Computed properties of Y2Ag2Te3S (Cm)

Y2Ag2Te3S was derived from YAgS2 (P-421m) by replacing 75% of the S by Te in an ordered pattern.

How was it computed?
The geometry is from r2SCAN (VASP, 450 eV cutoff) under symmetry constraints. Single-point runs followed with the hybrid HSE06 (VASP). Values from PBEsol (GPAW) and the machine-learned potential PET-OMat-S follow a separate relaxation.

Computing times, on virtual CPUs of a shared Intel Xeon server
Method | k-points | One run
r2SCAN (VASP) | 4×4×7 | not given
PBEsol (GPAW) | 4×4×7 | 2 min on 2 CPUs
rSCAN (VASP) | 4×4×7 | not given
HSE06 (VASP) | 3×3×4 | not given
PET-OMat-S | n/a | under 1 s on 1 CPU
One run is the wall time to compute the 8-atom cell from scratch, at fixed geometry with those k-points, plus any analysis of its bands, orbitals and charges, which differs between methods.

Spin-orbit coupling is left out of the properties listed below, though the crystal holds Te. The formation energy's elemental references include the S8 molecule.

What does the calculation predict?
Property | r2SCAN | HSE06 | PBEsol | PET-OMat-S
Band gap (eV) | 0.84 | 1.20 | 0.58 | n/a
Formation energy (eV/atom) | −1.209 | n/a | −1.019 | −1.029
Volume per atom (Å³) | 27.71 | n/a | 26.14 | 27.80
Bulk modulus (GPa) | 51 | n/a | 51 | 44
Harmonic-mean electron mass (m_e) | 0.600 | n/a | 0.677 | n/a
Harmonic-mean hole mass (m_e) | 0.38 | n/a | 0.32 | n/a
Shear modulus (GPa) | 24 | n/a | 24 | 21
Debye temperature from elasticity (K) | 218 | n/a | 217 | 205

In r2SCAN the gap is direct; the valence edge is mainly Te p.

What is known of its stability?
At 0 K, PBEsol finds no imaginary vibration at the zone centre, though PET-OMat-S finds a vibration that is very soft or unstable. Its r2SCAN energy of mixing from YAgS2 and YAgTe2 in the P-421m structure is +17 meV/atom.

Where are the atoms?
Monoclinic, Cm (No. 8), with a = 9.588 Å, b = 10.326 Å, c = 4.479 Å, β = 91.0°
Te 4b (0.007, 0.2053, 0.714), 2a (0.693, 0, 0.280)
S 2a (0.296, 0, 0.255)
Y 2a (0.011, 0, 0.207), 2a (0.465, 0, 0.772)
Ag 4b (0.260, 0.2548, 0.029)